Relaxed structures: CaB6

In CaB6, every Ca atom was replaced by Ba or La. Each began in the structure of CaB6, and the atoms and the lattice relaxed within its symmetry.

LaB6 (Pm-3m), held on the lattice of CaB6, relaxed in PBE (VASP):
{"group": "Pm-3m", "cell": {"a": 4.148}, "sites": [["B", "6f", 0.1997, 0.5, 0.5], ["La", "1a", 0, 0, 0]]}
